Relaxed structures: HfNi2Si2

Biaxial strain was applied to HfNi2Si2 in the (100) plane. Positive strain is tensile. The atoms and the rest of the lattice relaxed, so that the only stress is the imposed one.

HfNi2Si2 (I4/mmm), +1% biaxial strain in the (100) plane, relaxed in PBEsol (VASP):
{"group": "Immm", "cell": {"a": 3.671, "b": 3.748, "c": 9.7}, "sites": [["Hf", "2a", 0, 0, 0], ["Ni", "4j", 0, 0.5, 0.2526], ["Si", "4i", 0, 0, 0.3812]]}

HfNi2Si2 (I4/mmm), +2% biaxial strain in the (100) plane, relaxed in PBEsol (VASP):
{"group": "Immm", "cell": {"a": 3.631, "b": 3.785, "c": 9.796}, "sites": [["Hf", "2a", 0, 0, 0], ["Ni", "4j", 0, 0.5, 0.2553], ["Si", "4i", 0, 0, 0.3817]]}

HfNi2Si2 (I4/mmm), +3% biaxial strain in the (100) plane, relaxed in PBEsol (VASP):
{"group": "Immm", "cell": {"a": 3.591, "b": 3.822, "c": 9.892}, "sites": [["Hf", "2a", 0, 0, 0], ["Ni", "4j", 0, 0.5, 0.2579], ["Si", "4i", 0, 0, 0.3822]]}

HfNi2Si2 (I4/mmm), +3% biaxial strain in the (100) plane, other dimensions held, relaxed in PBEsol (VASP):
{"group": "Immm", "cell": {"a": 3.711, "b": 3.822, "c": 9.892}, "sites": [["Hf", "2a", 0, 0, 0], ["Ni", "4j", 0, 0.5, 0.2539], ["Si", "4i", 0, 0, 0.3809]]}
